CuGe3Te4 (Cmmm)

CuGe3Te4 was derived from SnGe3Se4 (Cmmm; itself made from GeSe by substitution) by replacing Se by S, then replacing S by Te, then replacing Sn by Cu.

Method
PBE: plane-wave DFT (VASP), gave the structure
MACE-MPA-0: machine-learned potential, relaxed for itself

Computing times, on virtual CPUs of a shared server
Method | k-points | One run
PBE (VASP) | 5×5×9 | not given
SCAN (GPAW) | 5×5×9 | 7.5 min on 2 CPUs
MACE-MPA-0 | n/a | under 1 s on 1 CPU
One run is the wall time to compute the 8-atom cell from scratch, at fixed geometry with those k-points, plus any analysis of its bands, orbitals and charges, which differs between methods.

A machine-learned potential finds that this structure, once disturbed, distorts and gains at least 16 meV per atom. The density of states is a broadened average over interpolated bands, and can be 20% or more from the value at the Fermi level itself.

Structure
data_CuGe3Te4
_symmetry_space_group_name_H-M 'Cmmm'
_symmetry_Int_Tables_number 65
_cell_length_a 8.282
_cell_length_b 11.722
_cell_length_c 4.146
_cell_angle_alpha 90
_cell_angle_beta 90
_cell_angle_gamma 90
loop_
_atom_site_label
_atom_site_fract_x
_atom_site_fract_y
_atom_site_fract_z
Ge1 0.25 0.25 0
Ge2 0 0.5 0.5
Te1 0.237 0 0
Te2 0 0.243 0.5
Cu1 0 0 0.5

Properties
Property | PBE | MACE-MPA-0
Formation energy (eV/atom) | −0.025 | −0.054
Volume per atom (Å³) | 25.15 | 25.48
Bulk modulus (GPa) | n/a | 50
Density of states at E_F (states/eV per atom) | 0.44 | n/a

It has no band gap in PBE, and the states at the Fermi level are mainly Te p and Cu d.

Stability
At 0 K, MACE-MPA-0 finds it unstable, with imaginary vibration at the zone centre (down to 48i cm⁻¹).